Relaxed structures from a DFT study of B on O's site in HfO2 (Pca21)

They can include metastable forms and reference structures, such as a clean host or a free molecule. Learned potentials proposed many of the starting structures, and made any amorphous part.

A periodic cell (BHf64O127, charge +2, atomic moments summing to 0.7 μB), relaxed in r2SCAN:
192
Lattice="0 10.0601 10.1175 0 10.0601 -10.1175 -10.4923 10.0601 0" pbc="T T T"
O -3.809 14.871 -8.85
O -6.45 15.29 -8.851
O -1.082 10.551 -8.702
B -0.567 11.877 -8.285
O -1.753 12.77 -8.252
O -7.177 17.971 -8.29
Hf -5.431 13.936 -7.577
Hf -8.04 16.273 -7.581
Hf -0.154 8.873 -7.528
Hf -2.948 11.169 -7.475
O -1.465 10.228 -6.277
O -4.037 14.908 -6.319
O -6.663 15.287 -6.325
O -9.268 19.927 -6.323
O -8.621 22.345 -5.86
O -0.703 7.887 -5.783
O -5.962 12.927 -5.779
O -8.58 17.265 -5.774
O -3.332 17.268 -5.785
O -5.953 17.951 -5.77
O -3.357 12.243 -5.742
O -0.707 13.008 -5.647
Hf -7.703 13.927 -5.058
Hf -10.32 16.262 -5.051
Hf -10.338 21.321 -5.071
Hf -2.463 8.877 -5.007
Hf -5.114 11.258 -5.01
Hf -2.464 13.932 -5.018
Hf -5.081 16.27 -5.047
Hf -7.699 18.931 -5.029
O -1.217 5.231 -3.8
O -3.838 9.885 -3.783
O -6.461 10.241 -3.781
O -1.206 10.264 -3.779
O -9.088 14.901 -3.788
O -3.853 14.907 -3.783
O -6.467 15.286 -3.789
O -1.224 15.298 -3.786
O -3.828 19.945 -3.787
O -9.082 19.952 -3.804
O -6.452 20.306 -3.794
O -9.072 24.976 -3.775
O -7.16 12.914 -3.264
O -4.54 17.272 -3.251
O -9.78 22.308 -3.262
O -7.155 22.972 -3.259
O -1.909 7.893 -3.241
O -4.557 12.236 -3.22
O -1.944 12.941 -3.207
O -9.786 17.274 -3.249
O -1.922 17.945 -3.244
O -7.171 17.951 -3.231
Hf -0.174 3.869 -2.551
Hf -8.007 11.214 -2.572
Hf -2.8 6.215 -2.536
Hf -5.413 8.882 -2.51
Hf -0.166 8.903 -2.519
Hf -2.796 11.241 -2.505
Hf -5.432 13.925 -2.513
Hf -0.173 13.918 -2.522
Hf -2.8 16.25 -2.536
Hf -8.056 16.269 -2.515
Hf -5.421 18.949 -2.523
Hf -8.047 21.297 -2.523
O -1.418 5.232 -1.273
O -4.034 9.872 -1.254
O -6.651 10.262 -1.255
O -1.413 10.25 -1.255
O -4.047 14.913 -1.262
O -6.672 15.283 -1.259
O -1.417 15.293 -1.26
O -9.28 19.937 -1.266
O -4.039 19.937 -1.261
O -6.657 20.315 -1.263
O -9.284 24.964 -1.258
O -9.297 14.902 -1.246
O -0.747 2.857 -0.788
O -8.585 12.241 -0.755
O -3.333 7.202 -0.721
O -5.955 7.886 -0.711
O -0.705 7.885 -0.714
O -3.335 12.24 -0.699
O -5.97 12.928 -0.701
O -0.705 12.927 -0.71
O -8.582 17.257 -0.697
O -3.344 17.263 -0.732
O -5.953 17.947 -0.714
O -0.712 17.964 -0.709
O -8.575 22.299 -0.72
O -3.324 22.301 -0.709
O -5.949 22.979 -0.717
O -8.564 27.315 -0.695
Hf -10.28 11.225 -0.266
Hf -2.458 3.894 -0.055
Hf -5.071 6.204 0.001
Hf -7.689 8.893 0.011
Hf -2.447 8.889 0.008
Hf -5.073 11.239 0.007
Hf -7.709 13.921 -0.001
Hf -2.452 13.926 0.008
Hf -10.331 16.27 0.018
Hf -5.098 16.25 0.009
Hf -2.5 18.888 -0.037
Hf -7.699 18.956 -0.002
Hf -10.321 21.303 0.013
Hf -5.075 21.3 0.002
Hf -7.701 23.976 0.013
Hf -10.313 26.328 0
O -9.08 10.019 1.218
O -1.219 5.155 1.273
O -3.823 9.875 1.273
O -6.432 10.237 1.279
O -1.205 10.248 1.272
O -9.097 14.854 1.314
O -3.834 14.921 1.264
O -6.471 15.261 1.269
O -1.214 15.318 1.272
O -9.074 19.933 1.264
O -3.813 19.931 1.266
O -6.444 20.312 1.269
O -9.081 24.982 1.27
O -4.545 7.19 1.806
O -1.912 7.872 1.806
O -4.568 12.24 1.82
O -7.272 12.89 1.805
O -1.925 12.933 1.815
O -9.798 17.24 1.828
O -4.531 17.281 1.793
O -7.169 17.945 1.807
O -1.909 18.057 1.793
O -9.787 22.306 1.812
O -4.513 22.315 1.821
O -7.157 22.981 1.814
O -9.781 27.365 1.808
Hf -2.808 6.21 2.533
Hf -5.402 8.874 2.539
Hf -0.175 8.891 2.537
Hf -2.8 11.244 2.535
Hf -5.432 13.914 2.543
Hf -0.179 13.928 2.534
Hf -8.04 16.279 2.548
Hf -2.795 16.292 2.525
Hf -5.45 18.931 2.536
Hf -8.052 21.301 2.541
Hf -7.983 11.174 2.574
Hf -0.124 3.985 2.659
O -1.403 5.238 3.79
O -4.048 9.881 3.802
O -6.664 10.243 3.802
O -1.429 10.254 3.797
O -4.048 14.921 3.772
O -6.668 15.273 3.799
O -1.424 15.294 3.789
O -9.302 19.948 3.782
O -4.098 19.941 3.819
O -6.684 20.31 3.804
O -9.289 24.973 3.795
O -9.262 14.958 3.851
O -3.341 12.247 4.337
O -5.973 12.906 4.329
O -0.709 12.932 4.342
O -8.583 17.288 4.338
O -3.332 17.28 4.326
O -5.965 17.937 4.326
O -0.708 7.906 4.36
O -8.585 22.302 4.353
Hf -2.463 8.895 5.064
Hf -5.067 11.241 5.075
Hf -7.696 13.922 5.082
Hf -2.455 13.927 5.051
Hf -10.319 16.306 5.106
Hf -5.078 16.266 5.06
Hf -7.704 18.949 5.06
Hf -10.332 21.299 5.059
O -1.215 10.253 6.335
O -3.836 14.91 6.314
O -6.45 15.278 6.326
O -9.083 19.938 6.29
O -4.534 12.237 6.875
O -1.922 12.927 6.85
O -9.778 17.264 6.886
O -4.533 17.273 6.861
O -7.16 17.947 6.872
O -9.795 22.27 6.904
Hf -0.184 8.864 7.565
Hf -2.798 11.252 7.59
Hf -5.421 13.916 7.592
Hf -8.026 16.265 7.613
O -4.02 14.894 8.849
O -9.218 19.853 8.779
O -1.416 10.23 8.877
O -6.648 15.273 8.855

A periodic cell (BHf64O127, charge +5), relaxed in r2SCAN:
192
Lattice="0 10.0601 10.1175 0 10.0601 -10.1175 -10.4923 10.0601 0" pbc="T T T"
O -3.805 14.873 -8.824
O -6.461 15.287 -8.836
O -9.151 19.971 -8.84
O -1.793 12.742 -8.289
O -7.176 17.944 -8.315
O -1.161 10.507 -7.738
B -0.736 11.881 -7.615
Hf -5.472 13.962 -7.555
Hf -8.046 16.236 -7.603
Hf -3.148 11.255 -7.507
Hf -0.034 8.668 -7.392
O -0.704 12.455 -6.253
O -4.076 14.919 -6.302
O -1.417 15.146 -6.321
O -6.7 15.293 -6.3
O -9.374 20.028 -6.245
O -8.761 17.42 -5.937
O -3.393 12.258 -5.76
O -5.973 12.924 -5.77
O -3.338 17.257 -5.764
O -6.005 17.929 -5.785
O -0.867 7.95 -5.704
O -8.57 22.344 -5.744
Hf -5.142 11.259 -4.982
Hf -7.72 13.904 -5.042
Hf -2.55 13.955 -5.023
Hf -10.347 16.246 -5.038
Hf -5.109 16.283 -5.039
Hf -7.698 18.933 -5.019
Hf -10.204 21.351 -4.829
Hf -2.694 8.601 -4.713
O -1.234 10.129 -4.028
O -1.222 5.225 -3.78
O -6.465 10.24 -3.754
O -9.098 14.922 -3.8
O -3.834 14.89 -3.791
O -6.464 15.269 -3.778
O -1.224 15.256 -3.805
O -3.808 19.928 -3.774
O -6.431 20.294 -3.774
O -9.064 24.963 -3.772
O -3.87 9.953 -3.724
O -9.032 19.967 -3.732
O -1.769 12.805 -3.462
O -7.159 12.899 -3.252
O -4.529 17.249 -3.256
O -9.756 17.293 -3.289
O -7.151 17.919 -3.279
O -4.514 12.29 -3.244
O -1.899 17.927 -3.245
O -9.707 22.326 -3.16
O -7.123 22.972 -3.244
O -1.86 7.824 -3.082
Hf -0.165 3.847 -2.524
Hf -2.794 6.12 -2.473
Hf -5.427 8.887 -2.485
Hf -0.127 8.893 -2.516
Hf -8.023 11.21 -2.548
Hf -2.796 11.279 -2.513
Hf -5.442 13.922 -2.497
Hf -0.162 13.956 -2.49
Hf -2.793 16.25 -2.54
Hf -8.04 16.257 -2.517
Hf -5.399 18.922 -2.527
Hf -7.96 21.303 -2.45
O -1.395 10.249 -1.35
O -9.276 14.902 -1.256
O -4.043 14.894 -1.272
O -1.417 15.247 -1.28
O -6.663 15.281 -1.253
O -4.017 19.901 -1.263
O -9.262 24.944 -1.257
O -1.403 5.205 -1.249
O -4.024 9.87 -1.243
O -6.657 10.238 -1.242
O -9.258 19.929 -1.243
O -6.624 20.286 -1.243
O -1.392 20.315 -1.005
O -0.724 12.891 -0.757
O -3.344 17.221 -0.755
O -0.699 2.862 -0.703
O -3.352 7.195 -0.728
O -5.957 7.861 -0.728
O -0.683 7.917 -0.697
O -8.584 12.231 -0.709
O -3.338 12.243 -0.748
O -5.973 12.909 -0.699
O -8.577 17.27 -0.725
O -5.954 17.927 -0.732
O -0.737 17.9 -0.744
O -8.554 22.272 -0.669
O -3.334 22.291 -0.695
O -5.963 22.945 -0.735
O -8.579 27.323 -0.728
Hf -10.216 11.248 -0.108
Hf -2.453 3.849 -0.016
Hf -5.069 6.197 0.029
Hf -7.702 8.87 0.028
Hf -2.453 8.893 -0.011
Hf -5.077 11.216 0.021
Hf -7.671 13.932 0.006
Hf -2.457 13.904 0.024
Hf -5.096 16.235 -0.003
Hf -10.305 16.312 -0.015
Hf -2.512 18.811 0.002
Hf -7.69 18.947 0.015
Hf -10.312 21.291 0.017
Hf -5.091 21.262 -0.034
Hf -7.688 23.957 0.027
Hf -10.313 26.289 -0.019
O -1.222 10.242 1.246
O -1.23 5.234 1.252
O -3.842 9.857 1.274
O -6.478 10.249 1.29
O -9.068 14.915 1.276
O -3.837 14.902 1.256
O -6.455 15.255 1.277
O -1.209 15.278 1.259
O -9.076 19.912 1.281
O -3.818 19.937 1.26
O -6.435 20.299 1.283
O -9.081 24.935 1.268
O -4.485 17.299 1.741
O -9.763 27.276 1.739
O -4.551 7.184 1.831
O -1.927 7.88 1.802
O -9.962 12.226 1.847
O -4.549 12.224 1.805
O -7.248 12.899 1.829
O -1.921 12.91 1.817
O -9.789 17.234 1.837
O -7.144 17.933 1.8
O -1.83 18.029 1.789
O -9.796 22.279 1.821
O -4.588 22.352 1.76
O -7.174 22.983 1.84
Hf -0.088 4.141 2.503
Hf -5.429 8.885 2.54
Hf -0.179 8.886 2.533
Hf -2.801 11.222 2.548
Hf -5.419 13.885 2.543
Hf -0.173 13.902 2.548
Hf -2.783 16.255 2.492
Hf -5.433 18.903 2.548
Hf -2.825 6.236 2.55
Hf -8.021 11.207 2.599
Hf -8.01 16.3 2.562
Hf -8.053 21.285 2.552
O -4.063 9.863 3.81
O -6.703 10.226 3.816
O -1.421 10.235 3.824
O -9.292 14.937 3.839
O -4.029 14.871 3.769
O -6.658 15.265 3.804
O -1.414 15.298 3.798
O -9.297 19.923 3.806
O -6.661 20.304 3.822
O -9.291 24.993 3.806
O -4.034 19.93 3.856
O -3.377 17.212 4.236
O -0.727 7.851 4.329
O -5.944 12.899 4.345
O -5.969 17.91 4.299
O -3.323 12.222 4.35
O -0.705 12.923 4.364
O -8.572 17.269 4.352
O -8.596 22.286 4.358
Hf -5.08 16.217 5.023
Hf -2.46 8.881 5.084
Hf -5.048 11.231 5.096
Hf -7.655 13.925 5.101
Hf -2.448 13.902 5.065
Hf -10.303 16.312 5.125
Hf -7.695 18.943 5.071
Hf -10.326 21.282 5.086
O -3.848 14.912 6.33
O -6.423 15.288 6.349
O -9.068 19.92 6.325
O -1.199 10.246 6.424
O -4.344 17.441 6.654
O -4.501 12.213 6.9
O -1.916 12.923 6.898
O -9.759 17.267 6.882
O -7.106 17.916 6.863
O -9.777 22.279 6.905
Hf -0.167 8.846 7.623
Hf -2.777 11.229 7.637
Hf -5.407 13.894 7.607
Hf -8 16.255 7.618
O -9.255 19.914 8.835
O -4.015 14.881 8.873
O -6.633 15.263 8.873

A periodic cell (BHf64O127, charge +4, atomic moments summing to 0.6 μB), relaxed in r2SCAN:
192
Lattice="0 10.0601 10.1175 0 10.0601 -10.1175 -10.4923 10.0601 0" pbc="T T T"
O -9.088 19.996 -8.867
O -3.791 14.868 -8.826
O -6.443 15.283 -8.838
O -1.075 10.557 -8.358
O -1.752 12.836 -8.346
O -7.169 17.955 -8.293
B -0.694 11.874 -7.841
Hf -5.446 13.939 -7.563
Hf -8.031 16.248 -7.584
Hf -0.121 8.759 -7.492
Hf -3.001 11.221 -7.439
O -0.807 12.079 -6.416
O -4.08 14.922 -6.295
O -1.423 15.07 -6.322
O -6.68 15.283 -6.31
O -9.345 19.976 -6.298
O -5.969 12.921 -5.771
O -3.321 17.239 -5.751
O -8.617 17.301 -5.811
O -5.957 17.949 -5.778
O -8.616 22.36 -5.791
O -0.733 7.925 -5.74
O -3.382 12.257 -5.727
Hf -7.714 13.909 -5.05
Hf -2.547 8.797 -4.977
Hf -5.149 11.252 -4.986
Hf -2.594 13.967 -4.987
Hf -10.325 16.244 -5.045
Hf -5.114 16.287 -5.035
Hf -7.677 18.915 -5.03
Hf -10.183 21.291 -4.889
O -1.2 10.2 -3.922
O -1.209 5.219 -3.794
O -3.844 9.899 -3.76
O -6.462 10.232 -3.76
O -9.086 14.906 -3.796
O -3.858 14.905 -3.769
O -6.466 15.272 -3.779
O -1.241 15.268 -3.804
O -9.033 19.943 -3.765
O -3.812 19.93 -3.772
O -6.432 20.299 -3.775
O -9.074 24.963 -3.776
O -1.8 12.834 -3.436
O -7.151 12.896 -3.256
O -9.773 17.271 -3.253
O -7.144 17.933 -3.259
O -1.907 7.874 -3.214
O -4.516 12.272 -3.237
O -4.532 17.261 -3.245
O -1.908 17.94 -3.232
O -9.714 22.33 -3.213
O -7.126 22.967 -3.245
Hf -0.163 3.854 -2.537
Hf -2.795 6.19 -2.52
Hf -5.414 8.866 -2.492
Hf -0.167 8.881 -2.528
Hf -8.021 11.209 -2.549
Hf -2.791 11.239 -2.532
Hf -5.443 13.92 -2.495
Hf -0.163 13.946 -2.499
Hf -8.038 16.26 -2.527
Hf -2.799 16.269 -2.519
Hf -5.401 18.94 -2.515
Hf -7.975 21.3 -2.464
O -1.398 5.221 -1.271
O -4.026 9.873 -1.254
O -1.405 10.251 -1.317
O -9.273 14.903 -1.259
O -4.043 14.907 -1.262
O -6.665 15.282 -1.254
O -1.413 15.265 -1.276
O -9.27 19.936 -1.265
O -9.272 24.954 -1.257
O -6.655 10.245 -1.244
O -4.02 19.92 -1.244
O -6.626 20.306 -1.241
O -1.394 20.308 -1.112
O -3.331 12.248 -0.753
O -0.718 12.902 -0.758
O -0.697 2.855 -0.732
O -3.33 7.201 -0.715
O -5.945 7.873 -0.7
O -0.702 7.912 -0.726
O -8.583 12.228 -0.727
O -5.97 12.917 -0.705
O -3.339 17.248 -0.735
O -8.569 17.28 -0.727
O -5.949 17.941 -0.715
O -0.718 17.936 -0.704
O -8.556 22.286 -0.691
O -3.323 22.302 -0.702
O -5.939 22.961 -0.706
O -8.571 27.32 -0.706
Hf -10.243 11.218 -0.132
Hf -2.441 3.869 -0.046
Hf -5.057 6.194 0.016
Hf -7.683 8.875 0.023
Hf -2.455 8.9 -0.003
Hf -5.066 11.228 0.007
Hf -7.68 13.922 -0.002
Hf -2.456 13.909 0.017
Hf -5.097 16.246 0.008
Hf -10.298 16.323 -0.041
Hf -2.51 18.859 -0.007
Hf -7.689 18.961 0.008
Hf -10.312 21.293 0.007
Hf -5.06 21.284 0.011
Hf -7.683 23.968 0.023
Hf -10.308 26.304 -0.002
O -1.219 5.285 1.243
O -3.834 9.87 1.272
O -1.209 10.248 1.253
O -6.449 10.252 1.286
O -9.064 14.939 1.266
O -3.834 14.908 1.263
O -6.457 15.266 1.277
O -1.21 15.29 1.262
O -9.072 19.927 1.27
O -3.79 19.939 1.293
O -6.431 20.307 1.284
O -9.07 24.96 1.267
O -4.536 7.185 1.831
O -1.931 7.891 1.813
O -4.544 12.235 1.803
O -9.892 12.304 1.777
O -7.225 12.905 1.813
O -1.917 12.914 1.806
O -9.787 17.251 1.823
O -4.511 17.288 1.777
O -7.154 17.949 1.807
O -1.881 18.019 1.794
O -9.786 22.297 1.807
O -4.52 22.307 1.839
O -7.152 22.976 1.828
O -9.776 27.304 1.799
Hf -0.089 4.153 2.456
Hf -5.413 8.888 2.535
Hf -0.181 8.888 2.531
Hf -2.796 11.234 2.545
Hf -5.42 13.9 2.545
Hf -0.172 13.913 2.54
Hf -2.798 16.256 2.518
Hf -5.437 18.925 2.548
Hf -8.052 21.291 2.547
Hf -2.821 6.233 2.553
Hf -7.995 11.209 2.568
Hf -8.01 16.31 2.561
O -4.05 9.864 3.81
O -6.689 10.238 3.811
O -1.422 10.234 3.815
O -9.31 14.933 3.83
O -4.041 14.896 3.779
O -6.669 15.266 3.806
O -1.416 15.295 3.794
O -9.304 19.925 3.799
O -6.683 20.302 3.819
O -9.287 24.969 3.799
O -4.091 19.946 3.854
O -0.733 7.838 4.325
O -3.331 12.232 4.343
O -5.962 12.894 4.338
O -0.709 12.917 4.343
O -3.35 17.241 4.3
O -5.968 17.92 4.319
O -8.578 17.266 4.356
O -8.59 22.287 4.351
Hf -2.46 8.886 5.078
Hf -5.053 11.233 5.091
Hf -7.663 13.924 5.097
Hf -2.447 13.914 5.063
Hf -5.08 16.243 5.064
Hf -10.307 16.304 5.128
Hf -7.704 18.944 5.076
Hf -10.327 21.289 5.077
O -3.834 14.898 6.326
O -6.44 15.272 6.341
O -9.08 19.92 6.319
O -1.206 10.242 6.384
O -4.509 17.287 6.832
O -4.51 12.222 6.892
O -1.91 12.916 6.877
O -9.779 17.255 6.893
O -7.152 17.934 6.88
O -9.777 22.277 6.893
Hf -0.172 8.86 7.607
Hf -2.78 11.241 7.62
Hf -5.4 13.905 7.609
Hf -8.009 16.256 7.621
O -9.254 19.904 8.824
O -4.011 14.892 8.866
O -6.636 15.268 8.869

A periodic cell (BHf32O63, charge -3), relaxed in r2SCAN:
96
Lattice="10.4923 0 0 5.2462 -10.0601 0 5.2462 0 -10.1175" pbc="T T T"
Hf 15.916 -8.894 -10.107
Hf 13.257 -6.231 -10.076
Hf 18.5 -6.172 -10.109
Hf 10.641 -3.869 -10.1
Hf 15.883 -3.837 -10.08
Hf 10.672 -8.847 -9.999
O 19.654 -9.959 -8.979
O 14.549 -9.91 -8.906
O 17.089 -5.181 -8.87
O 9.231 -4.787 -8.883
O 6.715 -0.331 -8.931
O 11.9 -0.185 -8.873
O 11.893 -5.216 -8.844
O 14.511 -4.857 -8.841
O 16.423 -7.918 -8.284
O 13.813 -7.212 -8.277
O 11.21 -2.856 -8.312
O 5.951 -2.839 -8.279
O 8.605 -2.184 -8.305
O 13.836 -2.202 -8.326
O 8.344 -6.999 -8.245
B 10.815 -8.291 -7.826
Hf 18.307 -8.842 -7.623
Hf 15.567 -6.219 -7.586
Hf 12.952 -3.854 -7.59
Hf 7.69 -3.847 -7.596
Hf 10.338 -1.149 -7.607
Hf 5.126 -1.021 -7.626
Hf 12.866 -8.903 -7.549
Hf 10.278 -6.255 -7.531
O 11.758 -0.193 -6.36
O 9.074 -9.93 -6.336
O 14.414 -9.893 -6.33
O 11.733 -5.251 -6.295
O 6.452 -5.233 -6.327
O 9.06 -4.804 -6.296
O 14.335 -4.843 -6.324
O 6.604 -0.387 -6.281
O 7.225 -7.904 -5.759
O 15.083 -7.181 -5.751
O 12.417 -2.881 -5.773
O 4.553 -2.174 -5.767
O 9.82 -2.188 -5.778
O 7.206 -2.924 -5.721
O 12.58 -8.002 -5.559
O 9.81 -7.039 -5.522
Hf 10.703 -8.829 -5.247
Hf 15.937 -8.908 -5.102
Hf 10.663 -3.89 -5.061
Hf 5.425 -3.839 -5.069
Hf 8.082 -1.19 -5.058
Hf 13.298 -1.183 -5.08
Hf 8.022 -6.177 -5.025
Hf 13.306 -6.201 -5.034
O 9.275 -9.842 -3.857
O 14.535 -9.863 -3.822
O 6.641 -5.215 -3.771
O 11.91 -5.216 -3.78
O 9.271 -4.813 -3.758
O 14.533 -4.843 -3.799
O 6.648 -0.196 -3.807
O 11.895 -0.19 -3.835
O 5.934 -7.893 -3.258
O 11.192 -2.85 -3.252
O 11.172 -7.889 -3.216
O 8.513 -7.162 -3.158
O 13.816 -7.174 -3.184
O 5.94 -2.853 -3.247
O 3.318 -2.159 -3.242
O 8.565 -2.175 -3.223
Hf 12.914 -8.886 -2.565
Hf 5.077 -1.129 -2.592
Hf 7.678 -8.901 -2.546
Hf 5.064 -6.216 -2.505
Hf 10.292 -6.227 -2.519
Hf 7.685 -3.858 -2.51
Hf 12.924 -3.845 -2.523
Hf 10.316 -1.145 -2.521
O 9.095 -9.858 -1.313
O 14.271 -9.912 -1.336
O 11.664 -5.206 -1.266
O 3.813 -4.839 -1.286
O 1.244 -0.225 -1.311
O 6.433 -0.193 -1.284
O 6.427 -5.236 -1.248
O 9.041 -4.853 -1.236
O 4.565 -2.186 -0.756
O 7.162 -7.907 -0.713
O 12.412 -7.892 -0.705
O 4.527 -7.18 -0.657
O 9.79 -7.195 -0.679
O 1.918 -2.882 -0.711
O 7.157 -2.896 -0.718
O 9.784 -2.176 -0.737
Hf 2.827 -1.181 -0.047
Hf 8.01 -1.18 -0.031

A periodic cell (BHf32O63, charge +1), relaxed in r2SCAN:
96
Lattice="10.4923 0 0 5.2462 -10.0601 0 5.2462 0 -10.1175" pbc="T T T"
Hf 15.902 -8.886 -10.113
Hf 15.898 -3.839 -10.113
Hf 13.284 -1.158 -10.111
Hf 8.033 -1.148 -10.087
O 14.555 -9.879 -8.854
O 11.858 -5.205 -8.888
O 17.101 -5.192 -8.857
O 14.492 -4.833 -8.859
O 9.173 -4.666 -8.926
O 6.636 -0.045 -8.87
O 19.786 -9.768 -8.845
O 11.93 -0.157 -8.85
O 8.555 -7.116 -8.361
O 16.438 -7.866 -8.313
O 13.737 -7.224 -8.297
O 11.194 -2.858 -8.329
O 5.948 -2.801 -8.309
O 8.533 -2.101 -8.254
O 13.832 -2.134 -8.318
Hf 10.252 -5.91 -7.697
Hf 18.19 -8.834 -7.587
Hf 15.532 -6.196 -7.589
Hf 7.636 -3.802 -7.587
Hf 12.957 -3.823 -7.596
Hf 10.345 -1.159 -7.591
Hf 5.085 -1.09 -7.574
Hf 12.962 -8.94 -7.476
B 10.752 -8.068 -7.211
O 9.056 -9.939 -6.322
O 14.384 -9.891 -6.306
O 6.41 -5.219 -6.333
O 11.682 -5.212 -6.335
O 9.053 -4.899 -6.33
O 14.299 -4.848 -6.333
O 6.61 -0.467 -6.259
O 11.711 -0.163 -6.326
O 9.98 -7.425 -6.223
O 7.226 -7.862 -5.78
O 15.062 -7.203 -5.781
O 12.42 -2.858 -5.799
O 4.554 -2.183 -5.787
O 9.814 -2.21 -5.798
O 7.22 -2.974 -5.686
O 12.533 -7.978 -5.649
Hf 10.776 -9.068 -5.097
Hf 13.288 -1.188 -5.051
Hf 15.925 -8.89 -5.047
Hf 13.306 -6.207 -5.038
Hf 7.951 -6.141 -5.031
Hf 10.693 -3.861 -5.04
Hf 5.396 -3.84 -5.048
Hf 8.106 -1.245 -5.038
O 9.308 -9.898 -3.803
O 14.559 -9.892 -3.793
O 6.656 -5.23 -3.795
O 11.921 -5.219 -3.796
O 9.295 -4.868 -3.818
O 14.538 -4.862 -3.805
O 6.69 -0.233 -3.771
O 11.934 -0.176 -3.795
O 11.205 -7.887 -3.3
O 8.608 -7.22 -3.341
O 11.219 -2.849 -3.27
O 3.343 -2.191 -3.253
O 5.974 -7.881 -3.239
O 13.845 -7.204 -3.225
O 5.944 -2.877 -3.214
O 8.611 -2.195 -3.215
Hf 7.73 -8.884 -2.547
Hf 12.924 -8.873 -2.542
Hf 5.072 -6.205 -2.514
Hf 10.334 -6.226 -2.534
Hf 7.703 -3.855 -2.522
Hf 12.95 -3.852 -2.518
Hf 5.075 -1.175 -2.518
Hf 10.341 -1.181 -2.529
O 9.066 -9.86 -1.262
O 14.336 -9.842 -1.268
O 6.464 -5.201 -1.281
O 11.682 -5.194 -1.274
O 3.837 -4.838 -1.291
O 9.076 -4.835 -1.274
O 1.214 -0.186 -1.282
O 6.452 -0.173 -1.258
O 12.385 -7.857 -0.755
O 7.123 -7.874 -0.707
O 4.546 -7.166 -0.676
O 9.755 -7.21 -0.742
O 1.912 -2.837 -0.717
O 7.165 -2.828 -0.729
O 4.521 -2.14 -0.708
O 9.792 -2.136 -0.706
Hf 5.377 -8.916 -0.102
Hf 5.417 -3.811 -0.054
Hf 8.03 -6.204 -0.002
Hf 13.243 -6.171 -0.022

A periodic cell (BHf32O63, charge +1), relaxed in r2SCAN:
96
Lattice="10.4923 0 0 5.2462 -10.0601 0 5.2462 0 -10.1175" pbc="T T T"
Hf 15.934 -8.878 -10.109
Hf 15.919 -3.85 -10.115
O 17.147 -5.206 -8.854
O 9.276 -4.829 -8.859
O 14.512 -4.828 -8.854
O 12.024 -0.129 -8.863
O 6.661 -0.025 -8.862
O 14.592 -9.894 -8.841
O 11.881 -5.248 -8.84
O 9.528 -9.546 -8.68
O 16.438 -7.862 -8.288
O 13.733 -7.216 -8.297
O 5.968 -2.825 -8.305
O 11.228 -2.837 -8.35
O 8.571 -2.154 -8.296
O 13.851 -2.088 -8.337
O 8.602 -7.175 -8.226
B 10.527 -8.616 -8.126
Hf 15.544 -6.186 -7.578
Hf 7.693 -3.844 -7.584
Hf 12.957 -3.831 -7.602
Hf 10.342 -1.187 -7.568
Hf 12.995 -8.922 -7.495
Hf 18.142 -8.845 -7.512
Hf 10.3 -6.156 -7.547
Hf 5.113 -1.171 -7.517
O 9.111 -4.833 -6.352
O 9.029 -9.923 -6.288
O 14.343 -9.88 -6.296
O 6.455 -5.234 -6.339
O 11.724 -5.208 -6.328
O 14.323 -4.833 -6.332
O 6.564 -0.349 -6.261
O 11.671 -0.159 -6.328
O 12.434 -7.898 -5.768
O 15.028 -7.2 -5.786
O 12.407 -2.844 -5.82
O 4.552 -2.188 -5.782
O 9.799 -2.182 -5.779
O 7.156 -7.886 -5.717
O 9.791 -7.129 -5.7
O 7.2 -2.926 -5.739
Hf 10.669 -8.893 -5.178
Hf 5.426 -3.866 -5.055
Hf 10.677 -3.864 -5.054
Hf 15.89 -8.883 -5.022
Hf 8.047 -6.185 -5.046
Hf 13.289 -6.19 -5.049
Hf 8.052 -1.213 -5.017
Hf 13.272 -1.189 -5.036
O 9.296 -9.856 -3.812
O 14.528 -9.889 -3.771
O 6.642 -5.236 -3.797
O 11.908 -5.205 -3.795
O 9.275 -4.827 -3.804
O 14.519 -4.834 -3.804
O 6.655 -0.182 -3.791
O 11.906 -0.182 -3.819
O 11.201 -7.877 -3.271
O 13.829 -7.208 -3.271
O 5.957 -2.859 -3.255
O 11.216 -2.847 -3.269
O 5.934 -7.921 -3.188
O 8.566 -7.172 -3.228
O 3.336 -2.163 -3.246
O 8.581 -2.187 -3.205
Hf 7.753 -8.9 -2.577
Hf 5.09 -1.153 -2.551
Hf 12.913 -8.876 -2.542
Hf 5.066 -6.189 -2.549
Hf 10.326 -6.216 -2.533
Hf 7.694 -3.885 -2.544
Hf 12.947 -3.844 -2.52
Hf 10.328 -1.196 -2.53
O 9.103 -9.848 -1.264
O 6.45 -5.212 -1.268
O 11.709 -5.213 -1.266
O 3.829 -4.824 -1.27
O 9.08 -4.828 -1.266
O 1.284 -0.25 -1.319
O 6.453 -0.193 -1.264
O 14.309 -9.89 -1.234
O 7.177 -7.866 -0.767
O 4.508 -7.154 -0.762
O 12.414 -7.869 -0.724
O 9.798 -7.188 -0.696
O 1.924 -2.857 -0.702
O 7.153 -2.869 -0.737
O 4.536 -2.163 -0.721
O 9.797 -2.159 -0.704
Hf 5.443 -8.84 -0.273
Hf 8.038 -6.198 -0.01
Hf 13.273 -6.176 -0.007
Hf 5.396 -3.865 -0.013
Hf 2.827 -1.159 0
Hf 8.002 -1.239 -0.044
